Relaxed structures: Ba2SrAg

One point defect at a time was put into Ba2SrAg: Sr vacancy; Ba vacancy (3-fold site); H interstitial. The perfect cell has 28 atoms. Its lattice was held, and the atoms relaxed.

Ba2SrAg (R3m), relaxed in PBEsol:
{"group": "R3m", "cell": {"a": 4.517, "c": 33.01}, "sites": [["Ag", "3a", 0, 0, 0.2748], ["Ba", "3a", 0, 0, 0.7803], ["Ba", "3a", 0, 0, 0.9996], ["Sr", "3a", 0, 0, 0.5549]]}

A neutral Sr vacancy in Ba2SrAg (R3m), 28-atom cell, relaxed in r2SCAN:
{"group": "R3", "cell": {"a": 12.228, "c": 34.327}, "sites": [["Ag", "3a", 0, 0, 0.2957], ["Ag", "9b", 0.0294, 0.148, 0.9783], ["Ag", "9b", 0.1424, 0.7182, 0.2948], ["Ba", "3a", 0, 0, 0.5716], ["Ba", "3a", 0, 0, 0.7887], ["Ba", "9b", 0.0338, 0.2368, 0.2399], ["Ba", "9b", 0.0532, 0.2406, 0.4557], ["Ba", "9b", 0.1445, 0.714, 0.7873], ["Ba", "9b", 0.145, 0.7124, 0.5729], ["Sr", "9b", 0.0512, 0.2461, 0.6786], ["Sr", "9b", 0.1452, 0.7243, 0.0125]]}

A neutral Sr vacancy in Ba2SrAg (R3m), 28-atom cell, relaxed in PBEsol:
{"group": "R3", "cell": {"a": 11.951, "c": 33.01}, "sites": [["Ag", "3a", 0, 0, 0.01], ["Ag", "9b", 0.0296, 0.1494, 0.6931], ["Ag", "9b", 0.1429, 0.7192, 0.0083], ["Ba", "3a", 0, 0, 0.2845], ["Ba", "3a", 0, 0, 0.5033], ["Ba", "9b", 0.03, 0.2364, 0.9539], ["Ba", "9b", 0.0524, 0.2407, 0.1704], ["Ba", "9b", 0.1448, 0.7128, 0.5021], ["Ba", "9b", 0.1455, 0.7122, 0.2861], ["Sr", "9b", 0.0526, 0.2467, 0.3934], ["Sr", "9b", 0.1443, 0.7246, 0.7276]]}

A neutral Ba vacancy (3-fold site) in Ba2SrAg (R3m), 28-atom cell, relaxed in r2SCAN:
{"group": "R3", "cell": {"a": 12.228, "c": 34.327}, "sites": [["Ag", "3a", 0, 0, 0.7262], ["Ag", "9b", 0.0548, 0.2435, 0.3953], ["Ag", "9b", 0.1471, 0.1168, 0.0446], ["Ba", "3a", 0, 0, 0.222], ["Ba", "9b", 0.0449, 0.2364, 0.8874], ["Ba", "9b", 0.0557, 0.2475, 0.6709], ["Ba", "9b", 0.1415, 0.7223, 0.0052], ["Ba", "9b", 0.1449, 0.7193, 0.2209], ["Sr", "3a", 0, 0, 0.4458], ["Sr", "9b", 0.0478, 0.2358, 0.112], ["Sr", "9b", 0.1261, 0.6957, 0.4433]]}

A neutral Ba vacancy (3-fold site) in Ba2SrAg (R3m), 28-atom cell, relaxed in PBEsol:
{"group": "R3", "cell": {"a": 11.951, "c": 33.01}, "sites": [["Ag", "3a", 0, 0, 0.7261], ["Ag", "9b", 0.0563, 0.2453, 0.3957], ["Ag", "9b", 0.1496, 0.1181, 0.0436], ["Ba", "3a", 0, 0, 0.2226], ["Ba", "9b", 0.0435, 0.235, 0.888], ["Ba", "9b", 0.0547, 0.2466, 0.6696], ["Ba", "9b", 0.1428, 0.7231, 0.0046], ["Ba", "9b", 0.1436, 0.7181, 0.2218], ["Sr", "3a", 0, 0, 0.4469], ["Sr", "9b", 0.0484, 0.2349, 0.1127], ["Sr", "9b", 0.1192, 0.6886, 0.4429]]}

A neutral H interstitial in Ba2SrAg (R3m), 28-atom cell, relaxed in r2SCAN:
{"group": "R3", "cell": {"a": 12.228, "c": 34.327}, "sites": [["Ag", "3a", 0, 0, 0.2917], ["Ag", "9b", 0.045, 0.2369, 0.9627], ["Ag", "9b", 0.1434, 0.7176, 0.2945], ["Ba", "3a", 0, 0, 0.5712], ["Ba", "3a", 0, 0, 0.789], ["Ba", "9b", 0.0462, 0.24, 0.2357], ["Ba", "9b", 0.0528, 0.2386, 0.4543], ["Ba", "9b", 0.1417, 0.7111, 0.572], ["Ba", "9b", 0.1555, 0.7109, 0.7849], ["H", "3a", 0, 0, 0.0905], ["Sr", "3a", 0, 0, 0.0166], ["Sr", "9b", 0.0491, 0.2362, 0.6801], ["Sr", "9b", 0.1468, 0.7151, 0.0126]]}

A neutral H interstitial in Ba2SrAg (R3m), 28-atom cell, relaxed in PBEsol:
{"group": "R3", "cell": {"a": 11.951, "c": 33.01}, "sites": [["Ag", "3a", 0, 0, 0.0058], ["Ag", "9b", 0.0453, 0.2376, 0.6761], ["Ag", "9b", 0.1428, 0.7169, 0.0085], ["Ba", "3a", 0, 0, 0.2846], ["Ba", "3a", 0, 0, 0.504], ["Ba", "9b", 0.0467, 0.2397, 0.9489], ["Ba", "9b", 0.0507, 0.2379, 0.1695], ["Ba", "9b", 0.1417, 0.7117, 0.2848], ["Ba", "9b", 0.1546, 0.7111, 0.5], ["H", "3a", 0, 0, 0.8058], ["Sr", "3a", 0, 0, 0.7304], ["Sr", "9b", 0.0484, 0.2363, 0.3953], ["Sr", "9b", 0.1467, 0.7151, 0.7278]]}
